TlMgGaCl6 (P312)

TlMgGaCl6 was derived from TlHgInCl6 (P312) by replacing Hg by Mg, then replacing In by Ga.

How was it computed?
The DFT code relaxed the cell in r2SCAN, with the DFT code's soft PAW datasets, plane waves to 500 eV, Gaussian smearing of 0.02 eV. A copy was also relaxed with the hybrid HSE06 and PBEsol.

Computing times, on virtual CPUs of a shared AMD EPYC server
Method | k-points | One run
r2SCAN | 4×4×4 | 38 s on 1 CPU
PBEsol | 4×4×4 | 38 s on 1 CPU
r2SCAN+SOC | 4×4×4 | 74 s on 1 CPU
HSE06 | 3×3×3 | 92 s on 1 CPU
One run is the wall time to compute the 9-atom cell from scratch, at fixed geometry with those k-points, plus any analysis of its bands, orbitals and charges, which differs between methods. Semilocal runs correct the energies, forces and stresses of HSE06 for a coarse k-mesh, and a single run's time leaves them out.

Spin-orbit coupling is left out of the properties listed below, though the crystal holds Tl. The HSE06 k-mesh is coarse, which can put its gap about 0.05 eV off.

Where are the atoms?
data_TlMgGaCl6
_symmetry_space_group_name_H-M 'P312'
_symmetry_Int_Tables_number 149
_cell_length_a 6.344
_cell_length_b 6.344
_cell_length_c 7.154
_cell_angle_alpha 90
_cell_angle_beta 90
_cell_angle_gamma 120
loop_
_atom_site_label
_atom_site_fract_x
_atom_site_fract_y
_atom_site_fract_z
Cl1 0.6392 0.0144 0.3075
Ga1 0.6667 0.3333 0.5
Mg1 0.3333 0.6667 0.5
Tl1 0 0 0

What is known of its stability?
At 0 K, r2SCAN finds no imaginary vibration at the zone centre.

What does the calculation predict?
Property | Method and value
Band gap (eV) | r2SCAN gives 3.74, HSE06 gives 4.58, PBEsol gives 3.11
Formation energy (eV/atom) | r2SCAN gives −1.567, HSE06 gives −1.455, PBEsol gives −1.381
Volume per atom (Å³) | r2SCAN gives 27.70, HSE06 gives 28.37, PBEsol gives 27.01
Mean static permittivity | PBEsol gives 10.1
Bulk modulus (GPa) | HSE06 gives 20, PBEsol gives 23
Harmonic-mean electron mass (m_e) | r2SCAN gives 1.227, PBEsol gives 1.158

In r2SCAN the gap is nearly direct; the valence edge is mainly Cl p and Tl s; the conduction edge is mainly Ga s and Cl p.